Relaxed structures: InGaPAs

In InGaPAs, every Ga atom was replaced by B, Al or Sb. Each began in the structure of InGaPAs, and the atoms and the lattice relaxed within its symmetry.

InSbPAs (Pmm2), unstable to distortion according to a learned potential, relaxed in PBE (VASP):
{"group": "Pmm2", "cell": {"a": 4.114, "b": 5.482, "c": 4.368}, "sites": [["As", "1b", 0, 0.5, 0.2995], ["In", "1a", 0, 0, 0.4638], ["P", "1c", 0.5, 0, 0.8411], ["Sb", "1d", 0.5, 0.5, 0.8956]]}
